Relaxed structures: Mg4ZnS5

One point defect at a time was put into Mg4ZnS5: S vacancy (next to 5 Mg and 1 Zn); S vacancy (next to 6 Mg); Mg vacancy (site 1 of 2). The perfect cell has 30 atoms. Its lattice was held, and the atoms relaxed.

A neutral S vacancy (next to 5 Mg and 1 Zn) in Mg4ZnS5 (C2/m), 30-atom cell, relaxed in PBE (VASP):
29
Lattice="-6.096 -5.5178 -0.0036 -6.096 5.5178 -0.0036 4.4289 0 -7.8422" pbc="T T T"
S -3.258 -1.839 -7.106
S 2.755 0.056 -7.014
S -3.341 1.783 -7.018
Mg 1.144 -1.839 -6.251
Mg -5.014 -0.032 -6.259
Mg 1.082 1.871 -6.256
S -0.519 -0.028 -5.388
S -6.615 1.868 -5.391
S -6.565 -1.839 -5.342
Mg -2.22 -1.839 -4.832
Mg -8.256 -0.032 -4.733
Mg -2.16 1.871 -4.729
S -3.752 -3.636 -3.861
S -3.752 -0.042 -3.861
S -3.884 3.679 -3.854
Mg -5.51 -1.839 -3.077
Mg 0.665 0.108 -3.129
Mg -5.431 1.731 -3.133
S -7.187 0.039 -2.294
S -1.091 1.8 -2.29
Mg -8.873 -1.839 -1.535
Mg -2.843 0.081 -1.457
Mg -8.939 1.758 -1.461
Zn -6.622 3.679 -1.127
S -4.423 -1.839 -0.727
S -10.6 -0.016 -0.747
S -4.504 1.855 -0.743
Zn -6.134 -3.76 -0.012
Zn -6.134 0.081 -0.012

A neutral S vacancy (next to 6 Mg) in Mg4ZnS5 (C2/m), 30-atom cell, relaxed in PBE (VASP):
{"group": "C2/m", "cell": {"a": 12.192, "b": 11.036, "c": 9.006, "beta": 119.42}, "sites": [["Mg", "4i", 0.0994, 0, 0.3967], ["Mg", "4i", 0.1954, 0.5, 0.7926], ["Mg", "8j", 0.0981, 0.3369, 0.4016], ["Mg", "8j", 0.2011, 0.1665, 0.8012], ["S", "4h", 0, 0.1679, 0.5], ["S", "4i", 0.0992, 0, 0.9034], ["S", "4i", 0.1985, 0.5, 0.2995], ["S", "8j", 0.0968, 0.3336, 0.8998], ["S", "8j", 0.201, 0.1662, 0.2994], ["Zn", "2b", 0, 0.5, 0], ["Zn", "4g", 0, 0.1657, 0]]}

A neutral Mg vacancy (site 1 of 2) in Mg4ZnS5 (C2/m), 30-atom cell, relaxed in PBE (VASP):
29
Lattice="-6.096 -5.5178 -0.0036 -6.096 5.5178 -0.0036 4.4289 0 -7.8422" pbc="T T T"
Zn -1.677 -3.631 -7.72
Zn -1.677 -0.047 -7.72
S -3.315 -1.839 -7.178
S 2.787 0.01 -7.084
S -3.309 1.83 -7.088
Mg 1.044 -1.839 -6.252
Mg -4.961 -0.039 -6.267
Mg 1.135 1.878 -6.263
S -6.698 -1.839 -5.551
S -0.509 0.055 -5.543
S -6.605 1.784 -5.547
Mg -8.322 0.065 -4.731
Mg -2.226 1.775 -4.728
S -3.934 -3.721 -3.902
S -3.934 0.042 -3.902
S -3.872 3.679 -3.94
Mg -5.502 -1.839 -3.144
Mg 0.523 -0.015 -3.135
Mg -5.573 1.855 -3.138
S -7.201 -0.003 -2.365
S -1.105 1.843 -2.361
S -1.046 -1.839 -2.218
Mg -8.864 -1.839 -1.586
Mg -2.755 -0.014 -1.616
Mg -8.851 1.854 -1.619
S -4.464 -1.839 -0.766
S -10.555 0.028 -0.773
S -4.459 1.811 -0.77
Zn -6.093 3.679 -0.033
